Crystal record: InBi3S2SeTe3 (Imm2)

InBi3S2SeTe3 was modelled from Sb4S2SeTe3 (Imm2; itself made from Sb2Te3 by substitution) by replacing Sb by In, then replacing 75% of the In by Bi in an ordered pattern.

Method
VASP relaxed the cell in r2SCAN, with PBE PAW potentials (S, Se, In_d, Te, Bi_d), a 450 eV cutoff, Gaussian smearing of 0.1 eV. A copy was also relaxed with PBEsol (VASP) and the machine-learned potential MACE-MPA-0.

Computing times, on virtual CPUs of a shared Intel Xeon server
Method | k-points | One run
r2SCAN (VASP) | 8×8×8 | 2.8 min on 16 CPUs
PBEsol (VASP) | 8×8×8 | 3.1 min on 8 CPUs
MACE-MPA-0 | n/a | under 1 s on 1 CPU
One run is the wall time to compute the 10-atom cell from scratch, at fixed geometry with those k-points, plus any analysis of its bands, orbitals and charges, which differs between methods.

A machine-learned potential finds that this structure, once disturbed, distorts and gains at least 125 meV per atom. The formation energy's elemental references include the S8 molecule. The density of states is a broadened average over interpolated bands, and can be 20% or more from the value at the Fermi level itself.

Properties
Method | Formation energy (eV/atom) | Volume per atom (Å³) | Density of states within 0.4 eV of E_F (states/eV per atom)
r2SCAN | −0.111 | 29.43 | 0.46
PBEsol | −0.111 | 27.94 | 0.48
MACE-MPA-0 | −0.117 | 30.18 | n/a

It has no band gap in r2SCAN.

Stability
At 0 K, MACE-MPA-0 finds it unstable, with imaginary vibration at the zone centre (down to 110i cm⁻¹).

Structure
The crystal is orthorhombic, Imm2 (No. 44), with a = 4.165 Å, b = 6.089 Å, c = 23.210 Å. Its sites are S 2a (0, 0, 0.1186), 2a (0, 0, 0.6858); Se 2b (0, 1/2, 0.4999); Bi 2b (0, 1/2, 0.1092), 2b (1/2, 0, 0.3961), 2b (0, 1/2, 0.3088); In 2b (1/2, 0, 0.1880); Te 2a (0, 0, 0.9070), 2a (0, 0, 0.2884), 2a (0, 0, 0.4983).